Relaxed structures: GaAlNAs

One point defect at a time was put into GaAlNAs: Al vacancy; Ga vacancy; As vacancy. The perfect cell has 28 atoms. Its lattice was held, and the atoms relaxed.

A neutral Ga vacancy in GaAlNAs (R3m), 28-atom cell, relaxed in PBE (VASP):
{"group": "R3", "cell": {"a": 9.382, "c": 18.263}, "sites": [["Al", "3a", 0, 0, 0.698], ["Al", "9b", 0.0426, 0.8197, 0.3651], ["Al", "9b", 0.1436, 0.4278, 0.6989], ["As", "3a", 0, 0, 0.8364], ["As", "9b", 0.0628, 0.8117, 0.5025], ["As", "9b", 0.1802, 0.4832, 0.8356], ["Ga", "9b", 0.0695, 0.8154, 0.8975], ["Ga", "9b", 0.1464, 0.4194, 0.2312], ["N", "3a", 0, 0, 0.3511], ["N", "9b", 0.0552, 0.8114, 0.0061], ["N", "9b", 0.1415, 0.4277, 0.3405]]}

A neutral As vacancy in GaAlNAs (R3m), 28-atom cell, relaxed in PBE (VASP):
{"group": "R3", "cell": {"a": 9.382, "c": 18.263}, "sites": [["Al", "3a", 0, 0, 0.2497], ["Al", "9b", 0.0434, 0.8033, 0.9369], ["Al", "9b", 0.144, 0.4279, 0.2729], ["As", "9b", 0.0692, 0.8109, 0.0745], ["As", "9b", 0.1509, 0.411, 0.4099], ["Ga", "3a", 0, 0, 0.8038], ["Ga", "9b", 0.0328, 0.8509, 0.4723], ["Ga", "9b", 0.1509, 0.416, 0.7989], ["N", "3a", 0, 0, 0.9135], ["N", "9b", 0.0484, 0.814, 0.5824], ["N", "9b", 0.1494, 0.4318, 0.9109]]}
